Trigonal MgVAsP from first principles

MgVAsP was derived from MgVAs2 (P63/mmc; itself made from MgMoN2 by substitution) by making a 4 + 4 superlattice of As and P (0001) planes (on the ordered crystal's own axes).

Method
VASP relaxed the cell in PBE, with PBE PAW potentials (Mg, P, V_sv, As), a 500 eV cutoff, Gaussian smearing of 0.1 eV. That geometry also served for r2SCAN (VASP). A copy was also relaxed with the machine-learned potential PET-OMat-S.

Computing times, on virtual CPUs of a shared server
Method | k-points | One run
PBE (VASP) | 11×11×1 | 4.2 min on 8 CPUs
r2SCAN (VASP) | 11×11×1 | 9.7 min on 6 CPUs
PET-OMat-S | n/a | under 1 s on 1 CPU
One run is the wall time to compute the 16-atom cell from scratch, at fixed geometry with those k-points, plus any analysis of its bands, orbitals and charges, which differs between methods.

The formation energy's elemental references include orthorhombic P. Bulk MgVAsP (4 + 4 superlattice) was computed with parallel spins. At its relaxed geometry under PBE, one antiparallel start ends within 15 meV per magnetic atom, so the true order is left open.

Structure
data_MgVAsP
_symmetry_space_group_name_H-M 'P-3m1'
_symmetry_Int_Tables_number 164
_cell_length_a 3.472
_cell_length_b 3.472
_cell_length_c 26.285
_cell_angle_alpha 90
_cell_angle_beta 90
_cell_angle_gamma 120
loop_
_atom_site_label
_atom_site_fract_x
_atom_site_fract_y
_atom_site_fract_z
Mg1 0 0 0.2381
Mg2 0 0 0
Mg3 0 0 0.5
V1 0.6667 0.3333 0.1199
V2 0.3333 0.6667 0.3699
P1 0.3333 0.6667 0.173
As1 0.6667 0.3333 0.3115
P2 0.3333 0.6667 0.0669
As2 0.6667 0.3333 0.4285

Properties
Property | Method and value
Formation energy (eV/atom) | PBE gives −0.432, PET-OMat-S gives −0.420
Spin moment per atom (μB) | PBE gives 0.18, r2SCAN gives 0.22
Volume per atom (Å³) | PBE gives 17.15, PET-OMat-S gives 17.01
Bulk modulus (GPa) | PET-OMat-S gives 88

It has no band gap in PBE, and the states at the Fermi level are mainly V d.

Stability
At 0 K, PET-OMat-S finds no imaginary vibration in a supercell of 64 atoms.